Relaxed structures: InGeGaTe3

Films of InGeGaTe3 with (11-20) faces were cut to different thicknesses. Each has the bulk's composition, and bare surfaces. The in-plane lattice was held at the bulk's, and all atoms relaxed.

The (11-20) surface of InGeGaTe3 (P3m1), 4.2 Å film, relaxed in PBEsol:
12
Lattice="10.1511 0 0 0 7.368 0 0 0 15.1076" pbc="T T F"
Te 2.007 0.645 6.213
Te 4.953 4.167 6.243
In 0.054 3.613 6.48
Te 8.224 6.319 6.471
Ge 6.707 1.269 6.862
Ga 3.433 6.091 7.482
Ga 3.433 2.407 7.626
Ge 6.707 4.953 8.246
Te 8.224 2.635 8.636
In 0.054 7.297 8.628
Te 4.953 0.483 8.865
Te 2.007 4.329 8.895

The (11-20) surface of InGeGaTe3 (P3m1), 6.3 Å film, relaxed in PBEsol:
18
Lattice="10.1511 0 0 0 7.368 0 0 0 17.2153" pbc="T T F"
In 9.923 3.381 6.049
Ge 7.001 1.214 6.541
Te 4.837 4.157 6.52
Te 8.412 6.291 6.509
Te 2.084 0.886 6.563
Ga 3.299 6.063 7.341
Te 5.393 0.369 8.608
Te 8.377 2.507 8.608
Ga 3.474 2.631 8.608
Te 1.26 4.445 8.608
Ge 6.702 5.116 8.608
In 0.116 7.261 8.608
Ga 3.299 6.063 9.874
Te 2.084 0.886 10.652
Ge 7.001 1.214 10.674
Te 4.837 4.157 10.695
Te 8.412 6.291 10.706
In 9.923 3.381 11.167

The (11-20) surface of InGeGaTe3 (P3m1), 8.4 Å film, relaxed in PBEsol:
24
Lattice="10.1511 0 0 0 7.368 0 0 0 19.3229" pbc="T T F"
Te 2.049 0.762 6.117
Te 8.25 6.308 6.222
In 0.041 3.607 6.282
Te 4.938 4.025 6.328
Ge 6.699 1.245 6.79
Ga 3.445 6.099 7.242
Ga 3.345 2.391 7.978
Ge 6.796 5.018 8.197
In 0.055 7.275 8.161
Te 8.369 2.526 8.546
Te 1.671 4.729 8.709
Te 5.096 0.224 8.765
Te 1.671 1.045 10.614
Te 5.096 3.908 10.558
Te 8.369 6.21 10.777
Ge 6.796 1.334 11.126
In 0.055 3.591 11.162
Ga 3.345 6.075 11.345
Ga 3.445 2.415 12.081
Ge 6.699 4.929 12.533
Te 4.938 0.341 12.995
In 0.041 7.291 13.041
Te 8.25 2.624 13.101
Te 2.049 4.446 13.205
